Relaxed structures: Bi2Sb2SeTe5

A uniaxial stress strained a sheet of Bi2Sb2SeTe5 along a shortest lattice vector. Positive strain is tensile. The atoms and the rest of the lattice relaxed, so that the only stress is the imposed one.

A sheet of Bi2Sb2SeTe5, +0.75% uniaxial strain along a shortest lattice vector, relaxed in PBEsol (GPAW):
10
Lattice="0 -7.3409 0 4.2728 0 0 0 0 20.414" pbc="T T F"
Te 0 -4.803 6.488
Te 2.136 -1.333 6.687
Bi 2.136 -6.058 8.237
Sb 0 -2.523 8.38
Se 2.136 -3.67 10.207
Te 0 0 10.207
Sb 0 -4.818 12.034
Bi 2.136 -1.283 12.177
Te 2.136 -6.008 13.727
Te 0 -2.538 13.926

A sheet of Bi2Sb2SeTe5, +1.5% uniaxial strain along a shortest lattice vector, relaxed in PBEsol (GPAW):
10
Lattice="0 -7.3266 0 4.3046 0 0 0 0 20.414" pbc="T T F"
Te 0 -4.811 6.498
Te 2.152 -1.347 6.697
Bi 2.152 -6.055 8.243
Sb 0 -2.527 8.385
Se 2.152 -3.663 10.207
Te 0 0 10.207
Sb 0 -4.799 12.029
Bi 2.152 -1.271 12.171
Te 2.152 -5.98 13.717
Te 0 -2.516 13.916

A sheet of Bi2Sb2SeTe5, +3% uniaxial strain along a shortest lattice vector, relaxed in PBEsol (GPAW):
10
Lattice="0 -7.2972 0 4.3683 0 0 0 0 20.414" pbc="T T F"
Te 0 -4.826 6.52
Te 2.184 -1.373 6.717
Bi 2.184 -6.049 8.255
Sb 0 -2.536 8.394
Se 2.184 -3.649 10.207
Te 0 0 10.207
Sb 0 -4.761 12.02
Bi 2.184 -1.248 12.159
Te 2.184 -5.924 13.697
Te 0 -2.471 13.894

A sheet of Bi2Sb2SeTe5, +3% uniaxial strain along a shortest lattice vector, other dimensions held, relaxed in PBEsol (GPAW):
10
Lattice="0 -7.3546 0 4.3683 0 0 0 0 20.414" pbc="T T F"
Te 0 -4.848 6.537
Te 2.184 -1.37 6.73
Bi 2.184 -6.089 8.263
Sb 0 -2.546 8.401
Se 2.184 -3.677 10.207
Te 0 0 10.207
Sb 0 -4.808 12.013
Bi 2.184 -1.265 12.151
Te 2.184 -5.984 13.684
Te 0 -2.507 13.877
